Relaxed structures: Rb3ScBr6

In Rb3ScBr6, one Br atom in 18 was replaced by S or Se. All runs used one cell of 30 atoms, in which the atoms and the lattice relaxed.

Rb3ScBr6 (R-3), relaxed in PBEsol (VASP):
{"group": "R-3", "cell": {"a": 8.326, "c": 18.803}, "sites": [["Br", "18f", 0.0436, 0.2782, 0.581], ["Rb", "3a", 0, 0, 0], ["Rb", "6c", 0, 0, 0.2707], ["Sc", "3b", 0, 0, 0.5]]}

Se substituting for Br in Rb3ScBr6 (R-3), 1 in 18, spin-polarized, relaxed in r2SCAN (VASP):
30
Lattice="-3.9808 7.2072 -0.3694 4.1463 7.3029 -0.1761 -0.4408 0.7247 -19.1743" pbc="T T T"
Br 1.142 6.871 -17.822
Br -2.491 5.812 -17.656
Br 0.166 3.09 -17.608
Rb -0.192 10.104 -17.449
Sc -0.316 5.318 -16.213
Rb 3.745 7.815 -14.824
Br 1.847 4.879 -14.731
Br -0.854 7.511 -14.743
Br -1.755 3.798 -14.548
Rb -0.347 10.334 -12.947
Br 0.463 13.445 -12.074
Rb -0.346 5.622 -11.551
Br 1.579 8.425 -11.139
Br 1 2.59 -10.599
Sc 3.77 7.845 -9.664
Br -2.087 6.959 -8.587
Rb -0.338 10.017 -8.551
Br 2.419 6.034 -8.317
Se -0.898 2.513 -7.835
Rb -0.186 5.404 -6.108
Br 0.953 8.561 -5.826
Rb -3.875 7.667 -5.526
Br -2.1 10.524 -4.743
Br 1.3 11.971 -4.267
Sc 0.17 9.698 -3.56
Br -0.971 7.419 -2.86
Br 2.477 8.876 -2.455
Rb 0.106 4.374 -1.431
Br -0.571 10.776 -1.281
Rb 0.408 14.005 -1.103

Se substituting for Br in Rb3ScBr6 (R-3), 1 in 18, spin-polarized, relaxed in PBEsol (VASP):
30
Lattice="-3.9315 7.1189 -0.4238 4.1155 7.2246 -0.2036 -0.5072 0.8357 -18.8865" pbc="T T T"
Br 1.086 6.904 -17.59
Br -2.52 5.84 -17.461
Br 0.131 3.167 -17.36
Rb -0.244 10.106 -17.204
Sc -0.379 5.378 -15.993
Rb 3.633 7.85 -14.696
Br -0.925 7.569 -14.577
Br 1.746 4.955 -14.49
Br -1.83 3.874 -14.362
Rb -0.428 10.375 -12.725
Br 0.462 13.5 -12.073
Rb -0.398 5.678 -11.428
Br 1.502 8.437 -11.007
Br 0.889 2.723 -10.289
Sc 3.666 7.829 -9.535
Br -2.118 6.898 -8.52
Rb -0.376 9.898 -8.42
Br 2.35 5.942 -8.316
Se -1.008 2.455 -7.623
Rb -0.172 5.332 -6.098
Br 1.028 8.442 -5.812
Rb -3.781 7.576 -5.504
Br -2.016 10.395 -4.785
Br 1.33 11.836 -4.255
Sc 0.213 9.583 -3.57
Br -0.914 7.305 -2.934
Br 2.492 8.777 -2.461
Rb 0.14 4.313 -1.441
Br -0.551 10.621 -1.311
Rb 0.448 13.816 -1.204
